Computed properties of Ru5NiSi6 (C2/m)

Ru5NiSi6 was built from Co5NiSi6 (C2/m; itself made from CoSi by substitution) by replacing Co by Ru.

How was it computed?
We optimised the atoms and lattice with plane-wave PBEsol in VASP, keeping the symmetry. For comparison we relaxed it with the machine-learned potential MACE-MPA-0.

Computing times, on virtual CPUs of a shared Intel Xeon server
Method | k-points | One run
PBEsol (VASP) | 8×8×8 | 2.9 min on 6 CPUs
r2SCAN (VASP) | 8×8×8 | 8.5 min on 8 CPUs
MACE-MPA-0 | n/a | under 1 s on 1 CPU
One run is the wall time to compute the 12-atom cell from scratch, at fixed geometry with those k-points, plus any analysis of its bands, orbitals and charges, which differs between methods.

The properties listed below are for a state with no moment on Ni. The density of states is a broadened average over interpolated bands, and can be 20% or more from the value at the Fermi level itself.

Where are the atoms?
The crystal is monoclinic (C2/m). Its primitive cell in extended XYZ format, in Å:
12
Lattice="0 -4.1101 0 -6.1799 2.055 -0.0048 -2.0645 2.055 -5.759" pbc="T T T"
Si -2.071 -2.055 -4.372
Si -6.215 2.055 -4.326
Si -6.174 2.055 -1.391
Si -4.079 0 -4.331
Si -4.165 0 -1.433
Si -2.029 -2.055 -1.438
Ru -2.075 0 -0.002
Ru -2.055 0 -2.89
Ru -6.17 0 -5.762
Ru -6.189 0 -2.874
Ru -4.122 2.055 -2.882
Ni 0 -2.055 0

What does the calculation predict?
Property | Method and value
Formation energy (eV/atom) | PBEsol gives −0.608, MACE-MPA-0 gives −0.542
Volume per atom (Å³) | PBEsol gives 12.19, MACE-MPA-0 gives 12.42
Bulk modulus (GPa) | MACE-MPA-0 gives 274
Density of states within 0.4 eV of E_F (states/eV per atom) | PBEsol gives 0.43

It has no band gap in PBEsol, and the states at the Fermi level are mainly Ru d and Ni d.

What is known of its stability?
At 0 K, MACE-MPA-0 finds no imaginary vibration in a supercell of 24 atoms.